Relaxed structures: CsKAgSb

Biaxial strain was applied to CsKAgSb in the (001) plane. Positive strain is tensile. Indices refer to the conventional cell of the ordered crystal (P21/m). The atoms and the rest of the lattice relaxed, so that the only stress is the imposed one.

CsKAgSb (P21/m), relaxed in PBEsol (our DFT code):
{"group": "P2_1/m", "cell": {"a": 6.461, "b": 6.34, "c": 7.413, "beta": 106.5}, "sites": [["Ag", "2a", 0, 0, 0], ["Cs", "2e", 0.4451, 0.75, 0.8281], ["K", "2e", 0.1957, 0.25, 0.4913], ["Sb", "2e", 0.2249, 0.75, 0.2771]]}

CsKAgSb (P21/m), relaxed in BEEF-vdW (VASP):
{"group": "P2_1/m", "cell": {"a": 6.667, "b": 6.669, "c": 7.63, "beta": 106.54}, "sites": [["Ag", "2a", 0, 0, 0], ["Cs", "2e", 0.4443, 0.75, 0.8285], ["K", "2e", 0.1955, 0.25, 0.4915], ["Sb", "2e", 0.2208, 0.75, 0.2762]]}

CsKAgSb (P21/m), relaxed in r2SCAN+D3(BJ)+SOC (our DFT code):
{"group": "P2_1/m", "cell": {"a": 6.401, "b": 6.339, "c": 7.571, "beta": 106.54}, "sites": [["Ag", "2a", 0, 0, 0], ["Cs", "2e", 0.4366, 0.75, 0.8267], ["K", "2e", 0.2036, 0.25, 0.4907], ["Sb", "2e", 0.2168, 0.75, 0.2791]]}

CsKAgSb (P21/m), relaxed in vdW-DF-cx (SIESTA):
{"group": "P2_1/m", "cell": {"a": 6.45, "b": 6.371, "c": 7.428, "beta": 106.04}, "sites": [["Ag", "2a", 0, 0, 0], ["Cs", "2e", 0.4445, 0.75, 0.8299], ["K", "2e", 0.1938, 0.25, 0.4936], ["Sb", "2e", 0.2317, 0.75, 0.282]]}

CsKAgSb (P21/m), -1.2% biaxial strain in the (001) plane, relaxed in HSE06 (our DFT code):
{"group": "P2_1/m", "cell": {"a": 6.52, "b": 6.414, "c": 7.644, "beta": 106.05}, "sites": [["Ag", "2a", 0, 0, 0], ["Cs", "2e", 0.4387, 0.75, 0.8228], ["K", "2e", 0.2021, 0.25, 0.4953], ["Sb", "2e", 0.2181, 0.75, 0.2736]]}

CsKAgSb (P21/m), -1.2% biaxial strain in the (001) plane, relaxed in PBEsol (our DFT code):
{"group": "P2_1/m", "cell": {"a": 6.383, "b": 6.264, "c": 7.52, "beta": 106.31}, "sites": [["Ag", "2a", 0, 0, 0], ["Cs", "2e", 0.4393, 0.75, 0.8268], ["K", "2e", 0.1994, 0.25, 0.4913], ["Sb", "2e", 0.2222, 0.75, 0.277]]}

CsKAgSb (P21/m), -1.2% biaxial strain in the (001) plane, relaxed in r2SCAN (our DFT code):
{"group": "P2_1/m", "cell": {"a": 6.39, "b": 6.346, "c": 7.77, "beta": 106.7}, "sites": [["Ag", "2a", 0, 0, 0], ["Cs", "2e", 0.4323, 0.75, 0.8261], ["K", "2e", 0.2081, 0.25, 0.4892], ["Sb", "2e", 0.2093, 0.75, 0.2765]]}

CsKAgSb (P21/m), -1.2% biaxial strain in the (001) plane, relaxed in BEEF-vdW (VASP):
{"group": "P2_1/m", "cell": {"a": 6.587, "b": 6.589, "c": 7.737, "beta": 106.37}, "sites": [["Ag", "2a", 0, 0, 0], ["Cs", "2e", 0.4397, 0.75, 0.8274], ["K", "2e", 0.1992, 0.25, 0.4917], ["Sb", "2e", 0.2185, 0.75, 0.2761]]}

CsKAgSb (P21/m), -1.2% biaxial strain in the (001) plane, relaxed in r2SCAN+D3(BJ)+SOC (our DFT code):
{"group": "P2_1/m", "cell": {"a": 6.324, "b": 6.263, "c": 7.688, "beta": 106.42}, "sites": [["Ag", "2a", 0, 0, 0], ["Cs", "2e", 0.4311, 0.75, 0.8249], ["K", "2e", 0.2072, 0.25, 0.4908], ["Sb", "2e", 0.2133, 0.75, 0.2786]]}

CsKAgSb (P21/m), -1.2% biaxial strain in the (001) plane, relaxed in vdW-DF-cx (SIESTA):
{"group": "P2_1/m", "cell": {"a": 6.37, "b": 6.294, "c": 7.529, "beta": 105.85}, "sites": [["Ag", "2a", 0, 0, 0], ["Cs", "2e", 0.4392, 0.75, 0.8283], ["K", "2e", 0.1969, 0.25, 0.4934], ["Sb", "2e", 0.2292, 0.75, 0.2819]]}

CsKAgSb (P21/m), -2.4% biaxial strain in the (001) plane, relaxed in HSE06 (our DFT code):
{"group": "P2_1/m", "cell": {"a": 6.44, "b": 6.336, "c": 7.766, "beta": 105.94}, "sites": [["Ag", "2a", 0, 0, 0], ["Cs", "2e", 0.4333, 0.75, 0.8216], ["K", "2e", 0.206, 0.25, 0.495], ["Sb", "2e", 0.2147, 0.75, 0.2734]]}

CsKAgSb (P21/m), -2.4% biaxial strain in the (001) plane, relaxed in PBEsol (our DFT code):
{"group": "P2_1/m", "cell": {"a": 6.305, "b": 6.188, "c": 7.638, "beta": 106.12}, "sites": [["Ag", "2a", 0, 0, 0], ["Cs", "2e", 0.434, 0.75, 0.8257], ["K", "2e", 0.2032, 0.25, 0.4914], ["Sb", "2e", 0.219, 0.75, 0.2765]]}

CsKAgSb (P21/m), -2.4% biaxial strain in the (001) plane, relaxed in r2SCAN (our DFT code):
{"group": "P2_1/m", "cell": {"a": 6.312, "b": 6.269, "c": 7.908, "beta": 106.69}, "sites": [["Ag", "2a", 0, 0, 0], ["Cs", "2e", 0.4272, 0.75, 0.8249], ["K", "2e", 0.2124, 0.25, 0.4894], ["Sb", "2e", 0.2041, 0.75, 0.276]]}

CsKAgSb (P21/m), -2.4% biaxial strain in the (001) plane, relaxed in BEEF-vdW (VASP):
{"group": "P2_1/m", "cell": {"a": 6.506, "b": 6.509, "c": 7.859, "beta": 106.24}, "sites": [["Ag", "2a", 0, 0, 0], ["Cs", "2e", 0.4347, 0.75, 0.8262], ["K", "2e", 0.2029, 0.25, 0.4915], ["Sb", "2e", 0.2152, 0.75, 0.2757]]}

CsKAgSb (P21/m), -2.4% biaxial strain in the (001) plane, relaxed in r2SCAN+D3(BJ)+SOC (our DFT code):
{"group": "P2_1/m", "cell": {"a": 6.247, "b": 6.187, "c": 7.821, "beta": 106.39}, "sites": [["Ag", "2a", 0, 0, 0], ["Cs", "2e", 0.426, 0.75, 0.8233], ["K", "2e", 0.2111, 0.25, 0.491], ["Sb", "2e", 0.2085, 0.75, 0.2781]]}

CsKAgSb (P21/m), -2.4% biaxial strain in the (001) plane, relaxed in vdW-DF-cx (SIESTA):
{"group": "P2_1/m", "cell": {"a": 6.292, "b": 6.217, "c": 7.641, "beta": 105.73}, "sites": [["Ag", "2a", 0, 0, 0], ["Cs", "2e", 0.434, 0.75, 0.8268], ["K", "2e", 0.2, 0.25, 0.4931], ["Sb", "2e", 0.2259, 0.75, 0.2816]]}

CsKAgSb (P21/m), -3.6% biaxial strain in the (001) plane, relaxed in HSE06 (our DFT code):
{"group": "P2_1/m", "cell": {"a": 6.362, "b": 6.258, "c": 7.904, "beta": 105.93}, "sites": [["Ag", "2a", 0, 0, 0], ["Cs", "2e", 0.4284, 0.75, 0.8208], ["K", "2e", 0.2101, 0.25, 0.4946], ["Sb", "2e", 0.2101, 0.75, 0.2731]]}

CsKAgSb (P21/m), -3.6% biaxial strain in the (001) plane, relaxed in PBEsol (our DFT code):
{"group": "P2_1/m", "cell": {"a": 6.228, "b": 6.112, "c": 7.776, "beta": 106.02}, "sites": [["Ag", "2a", 0, 0, 0], ["Cs", "2e", 0.429, 0.75, 0.8249], ["K", "2e", 0.2073, 0.25, 0.4915], ["Sb", "2e", 0.2145, 0.75, 0.2758]]}

CsKAgSb (P21/m), -3.6% biaxial strain in the (001) plane, relaxed in r2SCAN (our DFT code):
{"group": "P2_1/m", "cell": {"a": 6.236, "b": 6.192, "c": 8.07, "beta": 106.82}, "sites": [["Ag", "2a", 0, 0, 0], ["Cs", "2e", 0.4225, 0.75, 0.8237], ["K", "2e", 0.2174, 0.25, 0.4898], ["Sb", "2e", 0.1969, 0.75, 0.2753]]}

CsKAgSb (P21/m), -3.6% biaxial strain in the (001) plane, relaxed in BEEF-vdW (VASP):
{"group": "P2_1/m", "cell": {"a": 6.427, "b": 6.429, "c": 8.002, "beta": 106.2}, "sites": [["Ag", "2a", 0, 0, 0], ["Cs", "2e", 0.4303, 0.75, 0.8255], ["K", "2e", 0.2073, 0.25, 0.4915], ["Sb", "2e", 0.2106, 0.75, 0.2751]]}

CsKAgSb (P21/m), -3.6% biaxial strain in the (001) plane, relaxed in r2SCAN+D3(BJ)+SOC (our DFT code):
{"group": "P2_1/m", "cell": {"a": 6.171, "b": 6.111, "c": 7.979, "beta": 106.5}, "sites": [["Ag", "2a", 0, 0, 0], ["Cs", "2e", 0.4211, 0.75, 0.8219], ["K", "2e", 0.2158, 0.25, 0.4911], ["Sb", "2e", 0.2017, 0.75, 0.2773]]}

CsKAgSb (P21/m), -3.6% biaxial strain in the (001) plane, relaxed in vdW-DF-cx (SIESTA):
{"group": "P2_1/m", "cell": {"a": 6.215, "b": 6.141, "c": 7.769, "beta": 105.56}, "sites": [["Ag", "2a", 0, 0, 0], ["Cs", "2e", 0.429, 0.75, 0.8252], ["K", "2e", 0.2032, 0.25, 0.4931], ["Sb", "2e", 0.2224, 0.75, 0.2804]]}

CsKAgSb (P21/m), -3.6% biaxial strain in the (001) plane, other dimensions held, relaxed in HSE06 (our DFT code):
{"group": "P2_1/m", "cell": {"a": 6.363, "b": 6.258, "c": 7.513, "beta": 105.61}, "sites": [["Ag", "2a", 0, 0, 0], ["Cs", "2e", 0.4353, 0.75, 0.8216], ["K", "2e", 0.2022, 0.25, 0.4973], ["Sb", "2e", 0.2234, 0.75, 0.278]]}

CsKAgSb (P21/m), -3.6% biaxial strain in the (001) plane, other dimensions held, relaxed in PBEsol (our DFT code):
{"group": "P2_1/m", "cell": {"a": 6.228, "b": 6.112, "c": 7.392, "beta": 105.94}, "sites": [["Ag", "2a", 0, 0, 0], ["Cs", "2e", 0.4361, 0.75, 0.8256], ["K", "2e", 0.1985, 0.25, 0.4938], ["Sb", "2e", 0.2284, 0.75, 0.2818]]}

CsKAgSb (P21/m), -3.6% biaxial strain in the (001) plane, other dimensions held, relaxed in r2SCAN (our DFT code):
{"group": "P2_1/m", "cell": {"a": 6.235, "b": 6.192, "c": 7.627, "beta": 106.24}, "sites": [["Ag", "2a", 0, 0, 0], ["Cs", "2e", 0.4294, 0.75, 0.8241], ["K", "2e", 0.2068, 0.25, 0.4914], ["Sb", "2e", 0.2155, 0.75, 0.2808]]}

CsKAgSb (P21/m), -3.6% biaxial strain in the (001) plane, other dimensions held, relaxed in BEEF-vdW (VASP):
{"group": "P2_1/m", "cell": {"a": 6.427, "b": 6.429, "c": 7.608, "beta": 105.98}, "sites": [["Ag", "2a", 0, 0, 0], ["Cs", "2e", 0.4372, 0.75, 0.826], ["K", "2e", 0.1987, 0.25, 0.4935], ["Sb", "2e", 0.2244, 0.75, 0.2801]]}

CsKAgSb (P21/m), -3.6% biaxial strain in the (001) plane, other dimensions held, relaxed in r2SCAN+D3(BJ)+SOC (our DFT code):
{"group": "P2_1/m", "cell": {"a": 6.171, "b": 6.111, "c": 7.55, "beta": 106.0}, "sites": [["Ag", "2a", 0, 0, 0], ["Cs", "2e", 0.4284, 0.75, 0.8232], ["K", "2e", 0.2054, 0.25, 0.4929], ["Sb", "2e", 0.2197, 0.75, 0.2827]]}

CsKAgSb (P21/m), -3.6% biaxial strain in the (001) plane, other dimensions held, relaxed in vdW-DF-cx (SIESTA):
{"group": "P2_1/m", "cell": {"a": 6.216, "b": 6.141, "c": 7.41, "beta": 105.47}, "sites": [["Ag", "2a", 0, 0, 0], ["Cs", "2e", 0.4361, 0.75, 0.827], ["K", "2e", 0.1954, 0.25, 0.495], ["Sb", "2e", 0.2347, 0.75, 0.2861]]}
